VZn3Cu2 (P4/mmm)

This crystal was modelled from VPd3Cu2 (P4/mmm) by replacing Pd by Zn.

How was it computed?
We optimised the atoms and lattice with plane-wave PBEsol in our DFT code, keeping the symmetry. For comparison we relaxed it with the hybrid HSE06 (our DFT code).

Computing times, on virtual CPUs of a shared AMD EPYC server
Method | k-points | One run
PBEsol (our DFT code) | 13×13×4 | 27 s on 1 CPU
r2SCAN (our DFT code) | 13×13×4 | 27 s on 1 CPU
MS-PBEl (VASP) | 13×13×4 | not given
HSE06 (our DFT code) | 11×11×3 | 39 s on 4 CPUs
HISS+SOC (our DFT code) | 11×11×3 | 1.8 min on 12 CPUs
One run is the wall time to compute the 6-atom cell from scratch, at fixed geometry with those k-points, plus any analysis of its bands, orbitals and charges, which differs between methods.

The plasma energy is the unscreened one, from the bands' slopes on the Fermi surface, which was sampled on a fine grid of its own, and not on the k-mesh. It is not the plasmon's energy, which is shifted by transitions between bands. Among metals that have been measured, Drude fits to optical data mostly come within 10% of such values for simple and noble metals. They are up to about 40% lower for transition metals and their compounds, and lower still for strongly correlated ones. The mean over directions is a root mean square. The resistivity is only the part that phonons cause in a perfect, ordered crystal, by the Boltzmann equation with harmonic phonons and no thermal expansion. In tests, half of 74 compounds measured 1.1 to 2 times r2SCAN's value, or 1.2 to 2.1 times PBEsol's, in part from their defects. A quarter measured more, carbides often several times as much, and a few about a third less than was computed. The mean over directions is the inverse of the mean conductivity, and is near a polycrystal's value. HSE06 tends to make a metal's bands too wide and its moments too large, so a GGA is often nearer to measurement.

What does the calculation predict?
Property | Method and value
Formation energy (eV/atom) | PBEsol gives −0.075, HSE06 gives −0.078
Volume per atom (Å³) | PBEsol gives 12.54, HSE06 gives 13.15
Resistivity from phonons at 300 K (mean over directions), in μΩ cm | PBEsol gives 10.9
Drude plasma energy (mean over directions), in eV | PBEsol gives 5.90

It has no band gap in PBEsol. It has none in HSE06 or HISS+SOC either.

What is known of its stability?
At 0 K, PBEsol finds no imaginary vibration in a supercell of 300 atoms.

Where are the atoms?
The crystal is tetragonal (P4/mmm). Its primitive cell in extended XYZ format, in Å:
6
Lattice="2.6099 0 0 0 2.6099 0 0 0 11.0485" pbc="T T T"
V 0 0 0
Cu 0 0 3.739
Cu 0 0 7.309
Zn 1.305 1.305 5.524
Zn 1.305 1.305 1.944
Zn 1.305 1.305 9.104